Relaxed structures: Sr2HfTiO6

Biaxial strain was applied to Sr2HfTiO6 in the (010) plane. Positive strain is tensile. Indices refer to the conventional cell of the ordered crystal (Amm2). On the cubic axes of the simpler crystal in which Ti and Hf aren't told apart, (010) is of the type {110}. The atoms and the rest of the lattice relaxed, so that the only stress is the imposed one.

Sr2HfTiO6 (Amm2), -0.8% biaxial strain in the (010) plane, relaxed in PBEsol (VASP):
{"group": "Amm2", "cell": {"a": 7.857, "b": 5.726, "c": 5.692}, "sites": [["Hf", "2a", 0, 0, 0.4962], ["O", "4c", 0.2602, 0, 0.4779], ["O", "4d", 0, 0.2456, 0.2369], ["O", "4e", 0.5, 0.245, 0.7399], ["Sr", "4c", 0.2605, 0, 0.0151], ["Ti", "2b", 0.5, 0, 0.524]]}

Sr2HfTiO6 (Amm2), -1.6% biaxial strain in the (010) plane, relaxed in PBEsol (VASP):
{"group": "Amm2", "cell": {"a": 7.793, "b": 5.758, "c": 5.646}, "sites": [["Hf", "2a", 0, 0, 0.4966], ["O", "4c", 0.2602, 0, 0.4764], ["O", "4d", 0, 0.247, 0.2388], ["O", "4e", 0.5, 0.2439, 0.7417], ["Sr", "4c", 0.2603, 0, 0.0128], ["Ti", "2b", 0.5, 0, 0.5238]]}

Sr2HfTiO6 (Amm2), -2.4% biaxial strain in the (010) plane, relaxed in PBEsol (VASP):
{"group": "Amm2", "cell": {"a": 7.73, "b": 5.791, "c": 5.6}, "sites": [["Hf", "2a", 0, 0, 0.4971], ["O", "4c", 0.2604, 0, 0.4739], ["O", "4d", 0, 0.2492, 0.2417], ["O", "4e", 0.5, 0.2427, 0.7431], ["Sr", "4c", 0.2601, 0, 0.0107], ["Ti", "2b", 0.5, 0, 0.5237]]}

Sr2HfTiO6 (Amm2), -2.4% biaxial strain in the (010) plane, other dimensions held, relaxed in PBEsol (VASP):
{"group": "Amm2", "cell": {"a": 7.73, "b": 5.695, "c": 5.6}, "sites": [["Hf", "2a", 0, 0, 0.4969], ["O", "4c", 0.2602, 0, 0.4764], ["O", "4d", 0, 0.2478, 0.2406], ["O", "4e", 0.5, 0.2451, 0.7435], ["Sr", "4c", 0.2602, 0, 0.0102], ["Ti", "2b", 0.5, 0, 0.5214]]}
